MnFeCoNi2 (Pm)

MnFeCoNi2 was derived from Fe2CoNi2 (Cm; itself made from Fe by substitution) by making a 1 + 1 superlattice of Fe and Mn (010) planes (on the ordered crystal's own axes).

We optimised the atoms and lattice with plane-wave PBE in VASP, keeping the symmetry. For comparison we relaxed it with the machine-learned potential MACE-MPA-0.

Computing times, on virtual CPUs of a shared Intel Xeon (Granite Rapids) server
Method | k-points | One run
PBE (VASP) | 13×6×5 | not given
r2SCAN (our DFT code) | 13×6×5 | 4.2 min on 6 CPUs
MACE-MPA-0 | n/a | 1.1 s on 1 CPU
One run is the wall time to compute the 10-atom cell from scratch, at fixed geometry with those k-points, plus any analysis of its bands, orbitals and charges, which differs between methods.

The formation energy's elemental references include antiferromagnetic fcc Mn. Bulk MnFeCoNi2 (1 + 1 superlattice) was computed with parallel spins. At its relaxed geometry under PBE, the lower of two antiparallel starts ends within 15 meV per magnetic atom, so the true order is left open.

The crystal is monoclinic (Pm). Its primitive cell in JSON:
{"lattice_angstrom": [[0.0, 0.0, -2.5887], [1.5934, -6.038, 0.0], [-7.3838, -0.0745, 0.0]], "species": ["Mn", "Mn", "Fe", "Fe", "Co", "Co", "Ni", "Ni", "Ni", "Ni"], "fractional": [[0.0, 0.6044, 0.7944], [0.0, 0.7957, 0.4033], [0.5, 0.1135, 0.2958], [0.5, 0.2879, 0.9033], [0.0, 0.0016, 0.0091], [0.5, 0.4877, 0.4979], [0.0, 0.1991, 0.5997], [0.5, 0.7005, 0.0955], [0.0, 0.4045, 0.1964], [0.5, 0.9051, 0.7045]]}

Formation energy (eV/atom): PBE gives 0.044, MACE-MPA-0 gives 0.008
Spin moment per atom (μB): PBE gives 1.73
Volume per atom (Å³): PBE gives 11.57, MACE-MPA-0 gives 11.43
Bulk modulus (GPa): MACE-MPA-0 gives 148

It has no band gap in PBE, and the states at the Fermi level are mainly Ni d, Co d and Mn d.

At 0 K, MACE-MPA-0 finds no imaginary vibration in a supercell of 80 atoms. In PBE it is unstable against its elements.